Computed properties of VSn2TaO8 (Immm)

This crystal was modelled from MnSn2TaO8 (Cmmm) by rearranging the Mn and Sn atoms into a pattern of space group Immm, then replacing Mn by V.

Method
Structure relaxed by HSE06 in a DFT program. Relaxed separately: r2SCAN and the machine-learned potential MACE-MPA-0.

Computing times, on virtual CPUs of a shared AMD EPYC server
Method | k-points | One run
HSE06 | 6×6×6 | 86 s on 16 CPUs
r2SCAN | 6×6×6 | 2.9 min on 2 CPUs
r2SCAN+rVV10 | 6×6×6 | 2.2 min on 2 CPUs
HSEsol | 3×3×3 | 91 s on 4 CPUs
MACE-MPA-0 | n/a | under 1 s on 1 CPU
PBEsol+DMFT (w2dynamics) | 6×6×6 | not given
One run is the wall time to compute the 24-atom cell from scratch, at fixed geometry with those k-points, plus any analysis of its bands, orbitals and charges, which differs between methods. DMFT's k-points and times are for primitive cells, which can have fewer atoms, and one run covers its bands and all the iterations of its loop.

Bulk VSn2TaO8 was computed with parallel spins. At its relaxed geometry under PBEsol, one antiparallel start ends about 105 meV per magnetic atom higher, and no other order was tried.

Structure
{"space_group": "Immm (No. 71)", "abc_angstrom": [6.599, 6.688, 12.562], "angles": [90, 90, 90], "sites": [["O", "4e", 0.3054, 0, 0], ["O", "4f", 0.1936, 0.5, 0], ["O", "8m", 0.2993, 0, 0.2479], ["O", "8l", 0, 0.1959, 0.371], ["O", "8l", 0, 0.1934, 0.131], ["Sn", "2a", 0, 0, 0], ["Sn", "2c", 0, 0, 0.5], ["V", "4j", 0.5, 0, 0.1208], ["Sn", "4j", 0, 0.5, 0.1291], ["Ta", "4i", 0, 0, 0.2531]]}

Properties
Property | Method and value
Band gap (eV) | HSE06 gives 2.26, r2SCAN gives 0.37
Formation energy (eV/atom) | HSE06 gives −2.259, r2SCAN gives −2.362
Spin moment per atom (μB) | HSE06 gives 0.17, r2SCAN gives 0.17
Volume per atom (Å³) | HSE06 gives 11.55, r2SCAN gives 11.60, MACE-MPA-0 gives 12.11
Bulk modulus (GPa) | MACE-MPA-0 gives 179
Shear modulus (GPa) | MACE-MPA-0 gives 76

Dynamical mean-field theory (PBEsol+DMFT in w2dynamics; U = 5.8 eV and J = 0.64 eV on V d; a static U of 8 eV on O p) describes the paramagnet at 600 K. Such results depend on U and J, and a gap is typically 0.6 eV off. The paramagnet is an insulator, whose states are 85% V d just below the gap and 45% just above. It has a gap of about 1.2 eV and unscreened d moments of up to 2.0 μB.

Stability
At 0 K, PBEsol in a DFT program finds no imaginary vibration at the zone centre.